Trigonal V4CN3 from first principles

V4CN3 was built from Mo4CN3 (P3m1; itself made from MoN by substitution) by replacing Mo by Cr, then replacing Cr by V.

GPAW relaxed the cell in PBEsol, with GPAW's PBE PAW data sets, plane waves to 850 eV, Gaussian smearing of 0.1 eV. A copy was also relaxed with the machine-learned potential PET-OMat-S and optB88-vdW (VASP).

Computing times, on virtual CPUs of a shared server
Method | k-points | One run
PBEsol (GPAW) | 15×15×4 | 2.4 min on 8 CPUs
optB88-vdW (VASP) | 15×15×4 | not given
r2SCAN (VASP) | 15×15×4 | not given
PET-OMat-S | n/a | under 1 s on 1 CPU
One run is the wall time to compute the 8-atom cell from scratch, at fixed geometry with those k-points, plus any analysis of its bands, orbitals and charges, which differs between methods.

The formation energy's elemental references include diamond-cubic C. The density of states is a broadened average over interpolated bands, and can be 20% or more from the value at the Fermi level itself.

The crystal is trigonal, P3m1 (No. 156), with a = 2.747 Å, c = 10.563 Å. Its sites are C 1b (1/3, 2/3, 0.8758); N 1b (1/3, 2/3, 0.6230), 1c (2/3, 1/3, 0.3734), 1c (2/3, 1/3, 0.1280); V 1a (0, 0, 0.7486), 1a (0, 0, 0.2505), 1a (0, 0, 0.4996), 1a (0, 0, 0.0011).

At 0 K, PET-OMat-S finds no imaginary vibration in a supercell of 32 atoms.

Property | PBEsol | PET-OMat-S | optB88-vdW
Formation energy (eV/atom) | −0.986 | −0.942 | −1.044
Volume per atom (Å³) | 8.63 | 8.81 | 8.83
Bulk modulus (GPa) | n/a | 318 | n/a
Density of states at E_F (states/eV per atom) | 0.70 | n/a | 0.76

It has no band gap in PBEsol, and the states at the Fermi level are mainly V d. In Quantum ESPRESSO, PBEsol gives a formation energy of −1.073 eV/atom.

A sample of this composition has been made, with a cell that fits Fm-3m (Roldán et al., 2014).